Relaxed structures: WSi2

The amount of Sn in WSi2 was varied, by putting it in place of one Si atom in cells of 54, 27 and 9 atoms. In each cell the atoms and the lattice relaxed.

WSi2 (P6222), relaxed in AM05 (VASP):
{"group": "P6_222", "cell": {"a": 4.56, "c": 6.593}, "sites": [["Si", "6i", 0.1638, 0.3276, 0], ["W", "3c", 0, 0.5, "2/3"]]}

Sn substituting for Si in WSi2 (P6222), 2.78% Sn, relaxed in r2SCAN (our DFT code):
54
Lattice="6.9021 3.9833 0.012 6.9021 -3.9833 0.012 -0.023 0 -13.2714" pbc="T T T"
Si 9.219 -1.278 -13.239
Si 1.117 -0.653 -11.052
W 3.444 -1.99 -11.042
W 8.076 -1.971 -10.969
Si 5.72 -0.653 -11.041
Si 10.315 -0.653 -11.014
Si 3.466 0.652 -11.031
Si 8.063 0.662 -11.03
W 5.735 1.993 -11.026
Si 12.608 0.618 -10.946
W 5.736 -1.988 -8.821
Si 3.463 -0.648 -8.835
Si 8.074 -0.637 -8.811
Si 1.117 0.644 -8.832
Si 5.72 0.648 -8.832
Si 10.325 0.657 -8.815
W 3.454 1.998 -8.82
W 8.043 1.995 -8.825
Si 5.762 3.317 -8.805
Si 6.891 -2.678 -6.624
Si 4.588 -1.299 -6.629
Si 9.194 -1.299 -6.618
W 2.288 0.004 -6.638
W 6.891 0.003 -6.624
W 11.493 0.004 -6.609
Si 4.592 1.305 -6.628
Si 9.189 1.305 -6.62
Si 6.891 2.678 -6.624
W 8.045 -1.988 -4.426
Si 5.707 -0.637 -4.436
Si 10.318 -0.648 -4.412
Si 8.061 0.648 -4.416
Si 12.664 0.644 -4.415
Si 3.457 0.657 -4.432
W 5.738 1.995 -4.423
W 10.327 1.998 -4.427
Si 8.019 3.317 -4.442
W 5.705 -1.971 -2.279
Si 1.173 0.618 -2.301
W 10.337 -1.99 -2.205
Si 3.467 -0.653 -2.233
Si 8.062 -0.653 -2.207
Si 12.664 -0.653 -2.195
Si 5.718 0.662 -2.218
Si 10.315 0.652 -2.216
W 8.046 1.993 -2.221
Sn 6.902 -2.688 0.012
Si 4.562 -1.278 -0.008
W 2.357 -0.04 0.003
W 11.448 -0.04 0.021
W 6.902 0.065 0.012
Si 4.598 1.313 0.007
Si 9.206 1.313 0.017
Si 6.902 2.599 0.012

Sn substituting for Si in WSi2 (P6222), 2.78% Sn, relaxed in HSE06 (our DFT code):
54
Lattice="6.895 3.9821 0.0124 6.895 -3.9821 0.0124 -0.0238 0 -13.2274" pbc="T T T"
Si 9.208 -1.276 -13.196
W 3.44 -1.991 -11.006
Si 1.113 -0.653 -11.014
Si 5.711 -0.651 -11.002
Si 10.302 -0.652 -10.976
Si 3.462 0.649 -10.994
Si 8.055 0.66 -10.993
W 5.727 1.991 -10.99
W 8.067 -1.971 -10.933
Si 12.596 0.617 -10.909
W 5.728 -1.987 -8.791
Si 3.46 -0.646 -8.806
Si 8.067 -0.636 -8.782
Si 1.114 0.643 -8.804
Si 5.713 0.647 -8.803
Si 10.313 0.656 -8.787
W 3.45 1.999 -8.791
W 8.033 1.995 -8.796
Si 5.756 3.317 -8.776
Si 6.883 -2.677 -6.601
Si 4.582 -1.298 -6.607
Si 9.184 -1.298 -6.596
W 2.285 0.005 -6.617
W 6.883 0.004 -6.601
W 11.481 0.005 -6.586
Si 4.587 1.305 -6.606
Si 9.179 1.305 -6.597
Si 6.883 2.678 -6.601
W 8.038 -1.987 -4.411
Si 5.699 -0.636 -4.421
Si 10.306 -0.646 -4.397
Si 8.054 0.647 -4.4
Si 12.653 0.643 -4.399
Si 3.454 0.656 -4.415
W 5.733 1.995 -4.407
W 10.316 1.999 -4.412
Si 8.011 3.317 -4.427
W 5.7 -1.971 -2.269
Si 1.17 0.617 -2.293
W 10.326 -1.991 -2.197
Si 3.464 -0.652 -2.227
Si 8.055 -0.651 -2.201
Si 12.653 -0.653 -2.188
Si 10.304 0.649 -2.208
Si 5.711 0.66 -2.21
W 8.039 1.991 -2.213
Sn 6.895 -2.687 0.012
Si 4.558 -1.276 -0.007
W 2.351 -0.04 0.004
W 11.439 -0.04 0.021
W 6.895 0.062 0.012
Si 4.592 1.312 0.007
Si 9.198 1.312 0.018
Si 6.895 2.596 0.012

Sn substituting for Si in WSi2 (P6222), 2.78% Sn, relaxed in HISS (our DFT code):
54
Lattice="6.8682 3.9645 0.0095 6.8682 -3.9645 0.0095 -0.0183 0 -13.1615" pbc="T T T"
Si 9.173 -1.271 -13.134
W 3.431 -1.982 -10.953
Si 1.111 -0.648 -10.961
Si 5.69 -0.646 -10.952
W 8.038 -1.963 -10.882
Si 10.263 -0.649 -10.926
Si 3.455 0.647 -10.942
Si 12.556 0.613 -10.864
Si 8.031 0.655 -10.942
W 5.711 1.983 -10.937
W 5.708 -1.977 -8.75
Si 3.452 -0.642 -8.765
Si 1.108 0.64 -8.762
Si 5.69 0.645 -8.762
W 8.004 1.987 -8.754
Si 8.042 -0.632 -8.743
Si 10.272 0.652 -8.748
W 3.439 1.99 -8.747
Si 5.739 3.305 -8.735
Si 6.859 -2.67 -6.571
Si 4.567 -1.288 -6.576
Si 9.151 -1.288 -6.567
W 2.28 0.005 -6.585
W 6.859 0.004 -6.571
W 11.439 0.005 -6.558
Si 4.572 1.296 -6.575
Si 9.146 1.296 -6.568
Si 6.859 2.671 -6.571
W 8.01 -1.977 -4.392
Si 5.677 -0.632 -4.4
Si 10.266 -0.642 -4.378
Si 8.028 0.645 -4.38
Si 12.61 0.64 -4.381
Si 3.446 0.652 -4.395
W 5.714 1.987 -4.388
W 10.279 1.99 -4.395
Si 7.98 3.305 -4.407
W 5.68 -1.963 -2.26
Si 1.162 0.613 -2.278
W 10.288 -1.982 -2.19
Si 3.455 -0.649 -2.216
Si 8.028 -0.646 -2.191
Si 12.607 -0.648 -2.181
Si 10.263 0.647 -2.2
Si 5.687 0.655 -2.201
W 8.008 1.983 -2.205
Sn 6.868 -2.676 0.01
Si 4.545 -1.271 -0.008
W 2.343 -0.044 0.002
W 11.393 -0.044 0.017
W 6.868 0.062 0.01
Si 4.574 1.3 0.007
Si 9.163 1.3 0.012
Si 6.868 2.591 0.01

Sn substituting for Si in WSi2 (P6222), 5.56% Sn, relaxed in r2SCAN (our DFT code):
27
Lattice="-6.9375 4.0004 -0.0241 6.9375 4.0004 0.0241 2.2894 -4.0004 -6.6523" pbc="T T T"
W -2.277 -0.038 -6.667
Si 4.643 -1.284 -6.621
Si 1.121 -0.67 -4.463
Si -1.142 0.646 -4.435
Si 3.477 0.67 -4.426
W -3.458 2.029 -4.394
W 1.144 2.006 -4.428
W 5.773 2.005 -4.418
Si 3.433 3.348 -4.431
Si -1.207 3.362 -4.438
Si 1.108 4.618 -4.351
Si 1.181 0.618 -2.301
W -1.19 2.029 -2.282
W 3.454 2.005 -2.21
Si 1.169 3.33 -2.19
Si 5.794 3.348 -2.197
Si -3.441 3.362 -2.238
Si 3.431 4.646 -2.217
Si -1.188 4.671 -2.226
W 1.145 6.007 -2.224
Sn 0 1.296 0
Si -2.354 2.716 -0.032
W 4.566 3.963 0.015
W 0 4.069 0
Si -2.316 5.322 -0.007
Si 2.316 5.322 0.007
Si 0 6.61 0

Sn substituting for Si in WSi2 (P6222), 5.56% Sn, relaxed in PBEsol (our DFT code):
27
Lattice="-6.9303 3.997 -0.0236 6.9303 3.997 0.0236 2.2875 -3.997 -6.642" pbc="T T T"
Si 4.636 -1.286 -6.61
Si -0.026 1.321 -6.649
Si 1.121 -0.671 -4.456
Si -1.142 0.647 -4.43
Si 3.472 0.67 -4.42
W -3.454 2.027 -4.385
W 1.143 2.005 -4.421
W 5.767 2.003 -4.413
Si 3.431 3.345 -4.423
Si -1.204 3.358 -4.432
Si 1.108 4.615 -4.346
Si 1.179 0.618 -2.296
W -1.188 2.027 -2.281
W 3.451 2.003 -2.205
Si 1.167 3.326 -2.186
Si 5.787 3.345 -2.195
Si -3.438 3.358 -2.233
Si 3.429 4.644 -2.212
Si -1.184 4.667 -2.222
W 1.144 6.002 -2.221
Sn 0 1.298 0
Si -2.349 2.711 -0.032
W -4.561 3.96 -0.015
W 4.561 3.96 0.015
W 0 4.065 0
Si 2.314 5.318 0.007
Si 0 6.608 0

Sn substituting for Si in WSi2 (P6222), 5.56% Sn, relaxed in HSE06 (our DFT code):
27
Lattice="-6.9322 3.9954 -0.0253 6.9322 3.9954 0.0253 2.2865 -3.9954 -6.6363" pbc="T T T"
Si 4.637 -1.28 -6.606
W -2.278 -0.038 -6.65
Si -0.028 1.318 -6.644
Si 1.119 -0.67 -4.45
Si -1.14 0.646 -4.423
Si 3.474 0.67 -4.414
W -3.457 2.027 -4.389
W 1.144 2.004 -4.42
W 5.769 2.002 -4.41
Si 3.428 3.343 -4.42
Si -1.208 3.357 -4.428
Si 1.109 4.614 -4.342
Si 1.178 0.618 -2.294
W -1.189 2.027 -2.272
W 3.45 2.002 -2.201
Si 1.168 3.325 -2.186
Si 5.791 3.343 -2.191
Si -3.437 3.357 -2.234
Si 3.426 4.641 -2.213
Si -1.188 4.665 -2.222
W 1.143 5.999 -2.217
Sn 0 1.293 0
Si -2.35 2.715 -0.03
W 4.565 3.958 0.013
W 0 4.063 0
Si 2.315 5.313 0.008
Si 0 6.605 0

Sn substituting for Si in WSi2 (P6222), 5.56% Sn, relaxed in HISS (our DFT code):
27
Lattice="-6.9044 3.9789 -0.0251 6.9044 3.9789 0.0251 2.2774 -3.9789 -6.5981" pbc="T T T"
Si 4.617 -1.271 -6.57
W -2.271 -0.037 -6.611
Si 1.112 -0.666 -4.424
Si -1.133 0.642 -4.397
Si 3.463 0.665 -4.389
W -3.443 2.017 -4.366
W 1.139 1.995 -4.394
W 5.746 1.994 -4.383
Si -1.206 3.344 -4.402
Si 3.411 3.33 -4.395
Si 1.107 4.594 -4.319
Si 1.17 0.615 -2.279
W -1.184 2.017 -2.257
W 3.436 1.994 -2.19
Si -3.421 3.344 -2.221
Si 1.166 3.313 -2.174
Si 5.771 3.33 -2.178
Si -1.185 4.644 -2.209
Si 3.41 4.621 -2.201
W 1.138 5.974 -2.204
Sn 0 1.287 0
Si -2.34 2.708 -0.028
W 4.548 3.942 0.013
W 0 4.045 0
Si -2.306 5.289 -0.008
Si 2.306 5.289 0.008
Si 0 6.581 0

Sn substituting for Si in WSi2 (P6222), 16.7% Sn, relaxed in r2SCAN (our DFT code):
9
Lattice="4.7309 0 0.0506 -2.3654 4.0745 -0.0253 0.0726 0 6.7277" pbc="T T T"
W 2.365 0.002 0.025
Sn 0 1.337 0
Si 2.365 2.71 0.025
Si -1.198 3.408 2.204
W 1.246 2.083 2.318
Si 3.541 0.633 2.379
Si 1.262 0.633 4.399
W 3.558 2.083 4.46
Si 1.27 3.408 4.523

Sn substituting for Si in WSi2 (P6222), 16.7% Sn, relaxed in PBEsol (our DFT code):
9
Lattice="4.7219 0 0.0507 -2.361 4.0687 -0.0253 0.0726 0 6.7167" pbc="T T T"
W 2.361 0.002 0.025
Sn 0 1.337 0
Si 2.361 2.706 0.025
Si -1.194 3.402 2.2
W 1.243 2.079 2.314
Si 3.534 0.633 2.372
Si 1.26 0.633 4.396
W 3.552 2.079 4.453
Si 1.266 3.402 4.517

Sn substituting for Si in WSi2 (P6222), 16.7% Sn, relaxed in AM05 (VASP):
9
Lattice="4.7018 0 0.0466 -2.3509 4.0537 -0.0233 0.0667 0 6.7089" pbc="T T T"
W 2.351 0.004 0.023
Sn 0 1.333 0
Si 2.351 2.698 0.023
Si -1.19 3.389 2.199
W 1.233 2.069 2.308
Si 3.517 0.631 2.367
Si 1.252 0.631 4.389
W 3.535 2.069 4.447
Si 1.257 3.389 4.51

Sn substituting for Si in WSi2 (P6222), 16.7% Sn, relaxed in r2SCAN+rVV10 (VASP):
9
Lattice="4.7166 0 0.047 -2.3583 4.0638 -0.0235 0.0673 0 6.7217" pbc="T T T"
W 2.358 0.003 0.024
Sn 0 1.335 0
Si 2.358 2.704 0.024
Si -1.195 3.399 2.203
W 1.238 2.075 2.314
Si 3.529 0.632 2.374
Si 1.255 0.632 4.394
W 3.546 2.075 4.455
Si 1.262 3.399 4.518

Sn substituting for Si in WSi2 (P6222), 16.7% Sn, relaxed in HSE06 (our DFT code):
9
Lattice="4.7237 0 0.0509 -2.3618 4.0667 -0.0254 0.073 0 6.7118" pbc="T T T"
W 2.362 0.002 0.025
Sn 0 1.335 0
Si 2.362 2.705 0.025
Si -1.198 3.402 2.199
W 1.243 2.078 2.313
Si 3.54 0.633 2.372
Si 1.256 0.633 4.391
W 3.553 2.078 4.449
Si 1.271 3.402 4.513

Sn substituting for Si in WSi2 (P6222), 16.7% Sn, relaxed in HISS (our DFT code):
9
Lattice="4.7001 0 0.0496 -2.35 4.0482 -0.0248 0.0711 0 6.6804" pbc="T T T"
W 2.35 0.002 0.025
Sn 0 1.329 0
Si 2.35 2.696 0.025
Si -1.194 3.388 2.19
W 1.235 2.067 2.302
Si 3.526 0.629 2.358
Si 1.246 0.629 4.372
W 3.536 2.067 4.428
Si 1.265 3.388 4.491
